Relaxed structures: HfZrO4

In HfZrO4, one Zr atom in 4 was replaced by Y, In or Bi. All runs used one cell of 24 atoms, in which the atoms and the lattice relaxed.

Y substituting for Zr in HfZrO4 (Cmmm), 1 in 4, relaxed in PBEsol (VASP):
{"group": "Immm", "cell": {"a": 6.869, "b": 6.915, "c": 12.986}, "sites": [["Hf", "4i", 0, 0, 0.1233], ["Hf", "4i", 0, 0, 0.3736], ["O", "4g", 0, 0.1841, 0], ["O", "4h", 0, 0.192, 0.5], ["O", "8l", 0, 0.1937, 0.2496], ["O", "8m", 0.1966, 0.5, 0.3769], ["O", "8m", 0.2025, 0.5, 0.135], ["Y", "2d", 0, 0.5, 0], ["Zr", "2b", 0, 0.5, 0.5], ["Zr", "4j", 0, 0.5, 0.251]]}

In substituting for Zr in HfZrO4 (Cmmm), 1 in 4, relaxed in PBEsol (VASP):
{"group": "Immm", "cell": {"a": 6.867, "b": 6.867, "c": 12.894}, "sites": [["Hf", "4i", 0, 0, 0.1252], ["Hf", "4i", 0, 0, 0.3764], ["In", "2d", 0, 0.5, 0], ["O", "4e", 0.1933, 0, 0], ["O", "4f", 0.1892, 0, 0.5], ["O", "8l", 0, 0.2981, 0.1299], ["O", "8l", 0, 0.3038, 0.3753], ["O", "8m", 0.1936, 0, 0.2503], ["Zr", "2b", 0, 0.5, 0.5], ["Zr", "4j", 0, 0.5, 0.2486]]}

Bi substituting for Zr in HfZrO4 (Cmmm), 1 in 4, spin-polarized, relaxed in PBEsol (VASP):
{"group": "Immm", "cell": {"a": 6.878, "b": 6.879, "c": 13.022}, "sites": [["Bi", "2d", 0, 0.5, 0], ["Hf", "4i", 0, 0, 0.1249], ["Hf", "4i", 0, 0, 0.3717], ["O", "4e", 0.1914, 0, 0], ["O", "4f", 0.1823, 0, 0.5], ["O", "8l", 0, 0.298, 0.1338], ["O", "8l", 0, 0.304, 0.3766], ["O", "8m", 0.193, 0, 0.25], ["Zr", "2b", 0, 0.5, 0.5], ["Zr", "4j", 0, 0.5, 0.2535]]}
